Relaxed structures: Ag6GeSO8

In Ag6GeSO8, every Ag atom was replaced by Na or Au. Each began in the structure of Ag6GeSO8, and the atoms and the lattice relaxed within its symmetry.

Na6GeSO8 (I41/amd), relaxed in PBEsol (VASP):
{"group": "I4_1/amd", "origin": 2, "cell": {"a": 7.56, "c": 16.588}, "sites": [["Ge", "4a", 0, 0.25, 0.875], ["Na", "8e", 0, 0.25, 0.172], ["Na", "16f", 0.2402, 0, 0], ["O", "16h", 0, 0.0546, 0.8155], ["O", "16h", 0, 0.0894, 0.4269], ["S", "4b", 0, 0.25, 0.375]]}

Au6GeSO8 (I41/amd), relaxed in PBEsol (VASP):
{"group": "I4_1/amd", "origin": 2, "cell": {"a": 6.936, "c": 18.279}, "sites": [["Au", "8e", 0, 0.25, 0.0911], ["Au", "16f", 0.207, 0, 0], ["Ge", "4a", 0, 0.25, 0.875], ["O", "16h", 0, 0.0337, 0.8204], ["O", "16h", 0, 0.0739, 0.4221], ["S", "4b", 0, 0.25, 0.375]]}

Au6GeSO8 (I41/amd), held on the lattice of Ag6GeSO8, relaxed in r2SCAN (VASP):
{"group": "I4_1/amd", "origin": 2, "cell": {"a": 6.978, "c": 18.291}, "sites": [["Au", "8e", 0, 0.25, 0.0925], ["Au", "16f", 0.2074, 0, 0], ["Ge", "4a", 0, 0.25, 0.875], ["O", "16h", 0, 0.0373, 0.8205], ["O", "16h", 0, 0.0761, 0.4215], ["S", "4b", 0, 0.25, 0.375]]}

Au6GeSO8 (I41/amd), held on the lattice of Ag6GeSO8, relaxed in PBEsol (VASP):
{"group": "I4_1/amd", "origin": 2, "cell": {"a": 6.896, "c": 18.201}, "sites": [["Au", "8e", 0, 0.25, 0.0913], ["Au", "16f", 0.2076, 0, 0], ["Ge", "4a", 0, 0.25, 0.875], ["O", "16h", 0, 0.0319, 0.8208], ["O", "16h", 0, 0.0731, 0.4223], ["S", "4b", 0, 0.25, 0.375]]}
